Relaxed structures: SrCa2SSe2

Biaxial strain was applied to SrCa2SSe2 in the (001) plane. Positive strain is tensile. Indices refer to the conventional cell of the ordered crystal (Immm). The atoms and the rest of the lattice relaxed, so that the only stress is the imposed one.

SrCa2SSe2 (Immm), relaxed in LDA (VASP):
{"group": "Immm", "cell": {"a": 4.127, "b": 5.843, "c": 12.394}, "sites": [["Ca", "4i", 0, 0, 0.3399], ["S", "2d", 0, 0.5, 0], ["Se", "4j", 0, 0.5, 0.3243], ["Sr", "2a", 0, 0, 0]]}

SrCa2SSe2 (Immm), relaxed in vdW-DF3-opt1 (Quantum ESPRESSO):
{"group": "Immm", "cell": {"a": 4.174, "b": 5.908, "c": 12.535}, "sites": [["Ca", "4i", 0, 0, 0.3398], ["S", "2d", 0, 0.5, 0], ["Se", "4j", 0, 0.5, 0.3246], ["Sr", "2a", 0, 0, 0]]}

SrCa2SSe2 (Immm), relaxed in HSE06 (our DFT code):
{"group": "Immm", "cell": {"a": 4.222, "b": 5.975, "c": 12.678}, "sites": [["Ca", "4i", 0, 0, 0.3395], ["S", "2d", 0, 0.5, 0], ["Se", "4j", 0, 0.5, 0.3252], ["Sr", "2a", 0, 0, 0]]}

SrCa2SSe2 (Immm), -1.2% biaxial strain in the (001) plane, relaxed in r2SCAN (our DFT code):
{"group": "Immm", "cell": {"a": 4.169, "b": 5.901, "c": 12.769}, "sites": [["Ca", "4i", 0, 0, 0.3393], ["S", "2d", 0, 0.5, 0], ["Se", "4j", 0, 0.5, 0.325], ["Sr", "2a", 0, 0, 0]]}

SrCa2SSe2 (Immm), -1.2% biaxial strain in the (001) plane, relaxed in PBEsol (our DFT code):
{"group": "Immm", "cell": {"a": 4.122, "b": 5.834, "c": 12.624}, "sites": [["Ca", "4i", 0, 0, 0.3397], ["S", "2d", 0, 0.5, 0], ["Se", "4j", 0, 0.5, 0.3248], ["Sr", "2a", 0, 0, 0]]}

SrCa2SSe2 (Immm), -1.2% biaxial strain in the (001) plane, relaxed in HSE06 (our DFT code):
{"group": "Immm", "cell": {"a": 4.171, "b": 5.903, "c": 12.773}, "sites": [["Ca", "4i", 0, 0, 0.3394], ["S", "2d", 0, 0.5, 0], ["Se", "4j", 0, 0.5, 0.3252], ["Sr", "2a", 0, 0, 0]]}

SrCa2SSe2 (Immm), -1.2% biaxial strain in the (001) plane, relaxed in LDA (SIESTA):
{"group": "Immm", "cell": {"a": 4.077, "b": 5.773, "c": 12.491}, "sites": [["Ca", "4i", 0, 0, 0.34], ["S", "2d", 0, 0.5, 0], ["Se", "4j", 0, 0.5, 0.3241], ["Sr", "2a", 0, 0, 0]]}

SrCa2SSe2 (Immm), -2.4% biaxial strain in the (001) plane, relaxed in r2SCAN (our DFT code):
{"group": "Immm", "cell": {"a": 4.118, "b": 5.829, "c": 12.869}, "sites": [["Ca", "4i", 0, 0, 0.3392], ["S", "2d", 0, 0.5, 0], ["Se", "4j", 0, 0.5, 0.325], ["Sr", "2a", 0, 0, 0]]}

SrCa2SSe2 (Immm), -2.4% biaxial strain in the (001) plane, relaxed in PBEsol (our DFT code):
{"group": "Immm", "cell": {"a": 4.071, "b": 5.763, "c": 12.726}, "sites": [["Ca", "4i", 0, 0, 0.3397], ["S", "2d", 0, 0.5, 0], ["Se", "4j", 0, 0.5, 0.3248], ["Sr", "2a", 0, 0, 0]]}

SrCa2SSe2 (Immm), -2.4% biaxial strain in the (001) plane, relaxed in HSE06 (our DFT code):
{"group": "Immm", "cell": {"a": 4.12, "b": 5.831, "c": 12.874}, "sites": [["Ca", "4i", 0, 0, 0.3394], ["S", "2d", 0, 0.5, 0], ["Se", "4j", 0, 0.5, 0.3252], ["Sr", "2a", 0, 0, 0]]}

SrCa2SSe2 (Immm), -2.4% biaxial strain in the (001) plane, relaxed in LDA (SIESTA):
{"group": "Immm", "cell": {"a": 4.027, "b": 5.703, "c": 12.595}, "sites": [["Ca", "4i", 0, 0, 0.3399], ["S", "2d", 0, 0.5, 0], ["Se", "4j", 0, 0.5, 0.3242], ["Sr", "2a", 0, 0, 0]]}

SrCa2SSe2 (Immm), -3.6% biaxial strain in the (001) plane, relaxed in r2SCAN (our DFT code):
{"group": "Immm", "cell": {"a": 4.068, "b": 5.758, "c": 12.973}, "sites": [["Ca", "4i", 0, 0, 0.3392], ["S", "2d", 0, 0.5, 0], ["Se", "4j", 0, 0.5, 0.3251], ["Sr", "2a", 0, 0, 0]]}

SrCa2SSe2 (Immm), -3.6% biaxial strain in the (001) plane, relaxed in PBEsol (our DFT code):
{"group": "Immm", "cell": {"a": 4.021, "b": 5.692, "c": 12.833}, "sites": [["Ca", "4i", 0, 0, 0.3396], ["S", "2d", 0, 0.5, 0], ["Se", "4j", 0, 0.5, 0.3249], ["Sr", "2a", 0, 0, 0]]}

SrCa2SSe2 (Immm), -3.6% biaxial strain in the (001) plane, relaxed in LDA (VASP):
{"group": "Immm", "cell": {"a": 3.98, "b": 5.633, "c": 12.702}, "sites": [["Ca", "4i", 0, 0, 0.3398], ["S", "2d", 0, 0.5, 0], ["Se", "4j", 0, 0.5, 0.3244], ["Sr", "2a", 0, 0, 0]]}

SrCa2SSe2 (Immm), -3.6% biaxial strain in the (001) plane, relaxed in vdW-DF3-opt1 (Quantum ESPRESSO):
{"group": "Immm", "cell": {"a": 4.024, "b": 5.696, "c": 12.839}, "sites": [["Ca", "4i", 0, 0, 0.3397], ["S", "2d", 0, 0.5, 0], ["Se", "4j", 0, 0.5, 0.3247], ["Sr", "2a", 0, 0, 0]]}

SrCa2SSe2 (Immm), -3.6% biaxial strain in the (001) plane, relaxed in HSE06 (our DFT code):
{"group": "Immm", "cell": {"a": 4.07, "b": 5.76, "c": 12.979}, "sites": [["Ca", "4i", 0, 0, 0.3393], ["S", "2d", 0, 0.5, 0], ["Se", "4j", 0, 0.5, 0.3252], ["Sr", "2a", 0, 0, 0]]}

SrCa2SSe2 (Immm), -3.6% biaxial strain in the (001) plane, other dimensions held, relaxed in r2SCAN (our DFT code):
{"group": "Immm", "cell": {"a": 4.068, "b": 5.758, "c": 12.675}, "sites": [["Ca", "4i", 0, 0, 0.3396], ["S", "2d", 0, 0.5, 0], ["Se", "4j", 0, 0.5, 0.3247], ["Sr", "2a", 0, 0, 0]]}

SrCa2SSe2 (Immm), -3.6% biaxial strain in the (001) plane, other dimensions held, relaxed in PBEsol (our DFT code):
{"group": "Immm", "cell": {"a": 4.021, "b": 5.692, "c": 12.527}, "sites": [["Ca", "4i", 0, 0, 0.34], ["S", "2d", 0, 0.5, 0], ["Se", "4j", 0, 0.5, 0.3244], ["Sr", "2a", 0, 0, 0]]}

SrCa2SSe2 (Immm), -3.6% biaxial strain in the (001) plane, other dimensions held, relaxed in HSE06 (our DFT code):
{"group": "Immm", "cell": {"a": 4.07, "b": 5.76, "c": 12.679}, "sites": [["Ca", "4i", 0, 0, 0.3398], ["S", "2d", 0, 0.5, 0], ["Se", "4j", 0, 0.5, 0.3249], ["Sr", "2a", 0, 0, 0]]}

SrCa2SSe2 (Immm), -3.6% biaxial strain in the (001) plane, other dimensions held, relaxed in LDA (SIESTA):
{"group": "Immm", "cell": {"a": 3.978, "b": 5.633, "c": 12.391}, "sites": [["Ca", "4i", 0, 0, 0.3403], ["S", "2d", 0, 0.5, 0], ["Se", "4j", 0, 0.5, 0.3238], ["Sr", "2a", 0, 0, 0]]}
